Relaxed structures: ZrTiSe2Te2

In a sheet of ZrTiSe2Te2, one Te atom in 12 (site 4 of 4) was replaced by P, As or Br. All runs used one cell of 36 atoms, in which the atoms and the in-plane lattice relaxed.

A sheet of ZrTiSe2Te2, relaxed in r2SCAN:
36
Lattice="11.3506 0 0 0 13.1648 0 0 0 16.689" pbc="T T F"
Te 0 11.031 6.495
Te 3.784 11.031 6.495
Te 7.567 11.031 6.495
Te 0 4.497 6.583
Te 3.784 4.497 6.583
Te 7.567 4.497 6.583
Se 1.892 0.999 6.913
Se 5.675 0.999 6.913
Se 9.459 0.999 6.913
Se 1.892 7.606 6.901
Se 5.675 7.606 6.901
Se 9.459 7.606 6.901
Ti 0 13.133 8.348
Ti 3.784 13.133 8.348
Ti 7.567 13.133 8.348
Zr 1.892 3.234 8.352
Zr 5.675 3.234 8.352
Zr 9.459 3.234 8.352
Ti 0 6.695 8.358
Ti 3.784 6.695 8.358
Ti 7.567 6.695 8.358
Zr 1.892 9.863 8.378
Zr 5.675 9.863 8.378
Zr 9.459 9.863 8.378
Se 1.892 12.103 9.809
Se 5.675 12.103 9.809
Se 9.459 12.103 9.809
Se 0 8.766 9.889
Se 3.784 8.766 9.889
Se 7.567 8.766 9.889
Te 1.892 5.566 10.108
Te 5.675 5.566 10.108
Te 9.459 5.566 10.108
Te 0 2.078 10.197
Te 3.784 2.078 10.197
Te 7.567 2.078 10.197

A sheet of ZrTiSe2Te2, relaxed in PBEsol:
36
Lattice="10.9859 0 0 0 12.8503 0 0 0 16.689" pbc="T T F"
Te 0 4.411 6.531
Te 3.662 4.411 6.531
Te 7.324 4.411 6.531
Te 0 10.767 6.486
Te 3.662 10.767 6.486
Te 7.324 10.767 6.486
Se 1.831 0.969 6.863
Se 5.493 0.969 6.863
Se 9.155 0.969 6.863
Se 1.831 7.438 6.872
Se 5.493 7.438 6.872
Se 9.155 7.438 6.872
Zr 1.831 3.154 8.326
Zr 5.493 3.154 8.326
Zr 9.155 3.154 8.326
Ti 0 12.821 8.344
Ti 3.662 12.821 8.344
Ti 7.324 12.821 8.344
Ti 0 6.526 8.358
Ti 3.662 6.526 8.358
Ti 7.324 6.526 8.358
Zr 1.831 9.625 8.411
Zr 5.493 9.625 8.411
Zr 9.155 9.625 8.411
Se 1.831 11.835 9.849
Se 5.493 11.835 9.849
Se 9.155 11.835 9.849
Se 0 8.53 9.95
Se 3.662 8.53 9.95
Se 7.324 8.53 9.95
Te 1.831 5.413 10.129
Te 5.493 5.413 10.129
Te 9.155 5.413 10.129
Te 0 2.039 10.213
Te 3.662 2.039 10.213
Te 7.324 2.039 10.213

A sheet of ZrTiSe2Te2, relaxed in r2SCAN+D3(BJ):
36
Lattice="11.2781 0 0 0 13.0834 0 0 0 16.689" pbc="T T F"
Te 0 10.962 6.489
Te 3.759 10.962 6.489
Te 7.519 10.962 6.489
Te 0 4.468 6.576
Te 3.759 4.468 6.576
Te 7.519 4.468 6.576
Se 1.88 0.994 6.903
Se 5.639 0.994 6.903
Se 9.398 0.994 6.903
Se 1.88 7.559 6.893
Se 5.639 7.559 6.893
Se 9.398 7.559 6.893
Ti 0 13.051 8.346
Ti 3.759 13.051 8.346
Ti 7.519 13.051 8.346
Zr 1.88 3.215 8.354
Zr 5.639 3.215 8.354
Zr 9.398 3.215 8.354
Ti 0 6.652 8.358
Ti 3.759 6.652 8.358
Ti 7.519 6.652 8.358
Zr 1.88 9.802 8.378
Zr 5.639 9.802 8.378
Zr 9.398 9.802 8.378
Se 1.88 12.031 9.816
Se 5.639 12.031 9.816
Se 9.398 12.031 9.816
Se 0 8.711 9.898
Se 3.759 8.711 9.898
Se 7.519 8.711 9.898
Te 1.88 5.532 10.115
Te 5.639 5.532 10.115
Te 9.398 5.532 10.115
Te 0 2.064 10.205
Te 3.759 2.064 10.205
Te 7.519 2.064 10.205

P substituting for Te (site 4 of 4) in a sheet of ZrTiSe2Te2, 1 in 12, relaxed in r2SCAN:
36
Lattice="11.2849 0 0 0 13.1348 0 0 0 16.689" pbc="T T F"
Te 0 11.02 6.5
Te 3.761 11.02 6.5
Te 7.523 11.017 6.504
Te 3.779 4.47 6.562
Te 7.523 4.463 6.596
Te 11.267 4.47 6.562
Se 1.881 7.633 6.849
Se 5.639 1.016 6.929
Se 9.408 1.016 6.929
Se 1.881 1.056 6.93
Se 5.629 7.569 6.897
Se 9.417 7.569 6.897
Ti 7.523 6.692 8.331
Ti 0.015 13.124 8.334
Ti 3.747 13.124 8.334
Zr 5.637 3.244 8.394
Zr 9.409 3.244 8.394
Zr 1.881 3.364 8.429
Ti 0.143 6.603 8.427
Ti 3.619 6.603 8.427
Zr 1.881 9.831 8.387
Zr 5.624 9.79 8.374
Zr 9.422 9.79 8.374
Ti 7.523 13.061 8.369
P 1.881 5.564 9.715
Se 1.881 12.09 9.809
Se 5.643 12.061 9.802
Se 9.404 12.061 9.802
Se 0.017 8.737 9.91
Se 3.745 8.737 9.91
Se 7.523 8.731 9.896
Te 5.613 5.565 10.119
Te 9.433 5.565 10.119
Te 0.013 2.078 10.23
Te 3.749 2.078 10.23
Te 7.523 2.069 10.224

P substituting for Te (site 4 of 4) in a sheet of ZrTiSe2Te2, 1 in 12, relaxed in PBEsol:
36
Lattice="10.9168 0 0 0 12.7876 0 0 0 16.689" pbc="T T F"
Te 3.654 4.378 6.494
Te 7.278 4.372 6.526
Te 10.901 4.378 6.494
Te 0.002 10.731 6.496
Te 3.637 10.731 6.496
Te 7.278 10.721 6.497
Se 1.819 7.452 6.823
Se 1.819 1.016 6.884
Se 5.455 0.969 6.875
Se 9.101 0.969 6.875
Se 5.438 7.38 6.863
Se 9.118 7.38 6.863
Zr 5.452 3.148 8.346
Zr 9.104 3.148 8.346
Ti 7.278 6.484 8.334
Ti 0.018 0.004 8.361
Ti 3.621 0.004 8.361
Zr 1.819 3.263 8.396
Ti 0.119 6.426 8.399
Ti 3.52 6.426 8.399
Zr 5.44 9.53 8.415
Zr 9.116 9.53 8.415
Zr 1.819 9.569 8.428
Ti 7.278 12.736 8.377
P 1.819 5.402 9.731
Se 1.819 11.788 9.873
Se 5.462 11.761 9.854
Se 9.094 11.761 9.854
Se 0.012 8.471 9.976
Se 3.627 8.471 9.976
Se 7.278 8.46 9.959
Te 5.429 5.4 10.133
Te 9.127 5.4 10.133
Te 0.006 2.043 10.25
Te 3.633 2.043 10.25
Te 7.278 2.041 10.238

As substituting for Te (site 4 of 4) in a sheet of ZrTiSe2Te2, 1 in 12, relaxed in r2SCAN:
36
Lattice="11.2955 0 0 0 13.1464 0 0 0 16.689" pbc="T T F"
Te 0.001 11.025 6.497
Te 3.764 11.025 6.497
Te 7.53 11.024 6.499
Te 3.779 4.481 6.567
Te 7.53 4.474 6.593
Te 11.282 4.481 6.567
Se 1.883 1.048 6.921
Se 5.644 1.015 6.92
Se 9.417 1.015 6.92
Se 1.883 7.63 6.865
Se 5.637 7.578 6.898
Se 9.424 7.578 6.898
Ti 7.53 6.699 8.337
Ti 0.012 13.132 8.328
Ti 3.753 13.132 8.328
Zr 5.643 3.245 8.382
Zr 9.417 3.245 8.382
Zr 1.883 3.336 8.414
Ti 0.114 6.626 8.422
Ti 3.651 6.626 8.422
Zr 1.883 9.842 8.387
Zr 5.631 9.805 8.371
Zr 9.429 9.805 8.371
Ti 7.53 13.074 8.359
As 1.883 5.56 9.849
Se 1.883 12.103 9.803
Se 5.649 12.076 9.797
Se 9.411 12.076 9.797
Se 7.53 8.742 9.894
Se 0.013 8.754 9.909
Se 3.752 8.754 9.909
Te 5.626 5.564 10.119
Te 9.435 5.564 10.119
Te 0.008 2.076 10.221
Te 3.757 2.076 10.221
Te 7.53 2.07 10.213

As substituting for Te (site 4 of 4) in a sheet of ZrTiSe2Te2, 1 in 12, relaxed in PBEsol:
36
Lattice="10.9148 0 0 0 12.8016 0 0 0 16.689" pbc="T T F"
Te 3.65 4.385 6.497
Te 7.277 4.381 6.522
Te 10.903 4.385 6.497
Te 0.003 10.739 6.491
Te 3.635 10.739 6.491
Te 7.277 10.732 6.491
Se 1.819 7.449 6.833
Se 1.819 1.011 6.875
Se 5.454 0.97 6.87
Se 9.099 0.97 6.87
Se 5.439 7.392 6.862
Se 9.114 7.392 6.862
Zr 5.452 3.152 8.339
Zr 9.101 3.152 8.339
Ti 7.277 6.493 8.336
Ti 0.014 0.001 8.356
Ti 3.624 0.001 8.356
Zr 1.819 3.238 8.382
Ti 0.09 6.448 8.385
Ti 3.549 6.448 8.385
Zr 1.819 9.584 8.425
Zr 5.442 9.552 8.413
Zr 9.111 9.552 8.413
Ti 7.277 12.756 8.369
As 1.819 5.402 9.876
Se 1.819 11.8 9.867
Se 5.46 11.776 9.853
Se 9.093 11.776 9.853
Se 0.01 8.483 9.971
Se 3.628 8.483 9.971
Se 7.277 8.471 9.956
Te 5.433 5.401 10.136
Te 9.12 5.401 10.136
Te 0.003 2.038 10.243
Te 3.635 2.038 10.243
Te 7.277 2.038 10.231

Br substituting for Te (site 4 of 4) in a sheet of ZrTiSe2Te2, 1 in 12, relaxed in r2SCAN:
36
Lattice="11.321 0 0 0 13.1651 0 0 0 16.689" pbc="T T F"
Te 7.547 11.017 6.502
Te -0.001 11.052 6.507
Te 3.775 11.052 6.507
Te 0.009 4.481 6.601
Te 3.764 4.481 6.601
Te 7.547 4.505 6.597
Se 1.887 0.998 6.914
Se 5.671 1.004 6.928
Se 9.423 1.004 6.928
Se 1.887 7.602 6.886
Se 5.671 7.631 6.867
Se 9.424 7.631 6.867
Ti 3.875 6.752 8.286
Ti 11.22 6.752 8.286
Ti 7.547 0.021 8.352
Zr 1.887 3.14 8.354
Zr 5.644 3.236 8.37
Zr 9.451 3.236 8.37
Ti 7.547 6.654 8.387
Zr 1.887 9.828 8.37
Zr 5.682 9.893 8.402
Zr 9.413 9.893 8.402
Ti 3.784 13.089 8.386
Ti 11.311 13.089 8.386
Br 1.887 5.572 9.846
Se 1.887 12.074 9.821
Se 5.65 12.105 9.841
Se 9.444 12.105 9.841
Se 3.783 8.728 9.887
Se 11.312 8.728 9.887
Se 7.547 8.779 9.911
Te 5.652 5.594 10.107
Te 9.443 5.594 10.107
Te 0.009 2.082 10.232
Te 3.765 2.082 10.232
Te 7.547 2.069 10.226

Br substituting for Te (site 4 of 4) in a sheet of ZrTiSe2Te2, 1 in 12, relaxed in PBEsol:
36
Lattice="10.9837 0 0 0 12.8234 0 0 0 16.689" pbc="T T F"
Te 7.322 4.394 6.546
Te 7.322 10.746 6.483
Te 0.001 10.76 6.489
Te 3.661 10.76 6.489
Te 0.013 4.375 6.553
Te 3.648 4.375 6.553
Se 5.507 7.437 6.839
Se 9.138 7.437 6.839
Se 1.831 0.96 6.878
Se 5.496 0.972 6.885
Se 9.149 0.972 6.885
Se 1.831 7.406 6.859
Ti 3.747 6.562 8.314
Ti 10.898 6.562 8.314
Ti 7.322 0.01 8.356
Zr 1.831 3.076 8.351
Zr 5.481 3.161 8.353
Zr 9.164 3.161 8.353
Ti 7.322 6.503 8.38
Zr 1.831 9.573 8.389
Zr 5.511 9.628 8.409
Zr 9.134 9.628 8.409
Ti 3.672 12.757 8.377
Ti 10.973 12.757 8.377
Br 1.831 5.426 9.853
Se 3.677 8.49 9.939
Se 10.968 8.49 9.939
Se 1.831 11.772 9.863
Se 5.49 11.805 9.877
Se 9.155 11.805 9.877
Se 7.322 8.529 9.961
Te 5.487 5.432 10.135
Te 9.158 5.432 10.135
Te 0.003 2.024 10.246
Te 3.658 2.024 10.246
Te 7.322 2.033 10.243

Br substituting for Te (site 4 of 4) in a sheet of ZrTiSe2Te2, 1 in 12, relaxed in r2SCAN+D3(BJ):
36
Lattice="11.2559 0 0 0 13.0873 0 0 0 16.689" pbc="T T F"
Te -0.001 10.987 6.501
Te 3.753 10.987 6.501
Te 7.504 10.954 6.496
Te 0.01 4.453 6.592
Te 3.742 4.453 6.592
Te 7.504 4.477 6.589
Se 1.876 0.993 6.908
Se 5.638 0.998 6.921
Se 9.369 0.998 6.921
Se 1.876 7.556 6.879
Se 5.638 7.584 6.86
Se 9.37 7.584 6.86
Ti 3.851 6.707 8.288
Ti 11.157 6.707 8.288
Ti 7.504 0.019 8.355
Zr 1.876 3.126 8.356
Zr 5.612 3.22 8.372
Zr 9.396 3.22 8.372
Ti 7.504 6.617 8.384
Zr 1.876 9.77 8.37
Zr 5.649 9.834 8.4
Zr 9.359 9.834 8.4
Ti 3.763 13.013 8.384
Ti 11.245 13.013 8.384
Se 1.876 12.004 9.829
Se 5.617 12.035 9.849
Se 9.391 12.035 9.849
Br 1.876 5.541 9.851
Se 3.762 8.676 9.894
Se 7.504 8.727 9.917
Se 11.246 8.676 9.894
Te 5.62 5.561 10.115
Te 9.388 5.561 10.115
Te 0.008 2.071 10.238
Te 3.744 2.071 10.238
Te 7.504 2.057 10.232
